Relaxed structures: TaNbCo4

In TaNbCo4, one Ta atom in 4 was replaced by Ti, Mo or Hf. All runs used one cell of 24 atoms, in which the atoms and the lattice relaxed.

Ti substituting for Ta in TaNbCo4 (F-43m), 1 in 4, spin-polarized, relaxed in PBEsol (VASP):
{"group": "P-43m", "cell": {"a": 6.626}, "sites": [["Co", "4e", 0.1252, 0.1252, 0.1252], ["Co", "12i", 0.1255, 0.3746, 0.3746], ["Nb", "4e", 0.2529, 0.2529, 0.7471], ["Ta", "3d", 0, 0, 0.5], ["Ti", "1b", 0.5, 0.5, 0.5]]}

Mo substituting for Ta in TaNbCo4 (F-43m), 1 in 4, spin-polarized, relaxed in PBEsol (VASP):
{"group": "P-43m", "cell": {"a": 6.624}, "sites": [["Co", "4e", 0.1245, 0.1245, 0.1245], ["Co", "12i", 0.1253, 0.3746, 0.3746], ["Mo", "1b", 0.5, 0.5, 0.5], ["Nb", "4e", 0.2565, 0.2565, 0.7435], ["Ta", "3d", 0, 0, 0.5]]}
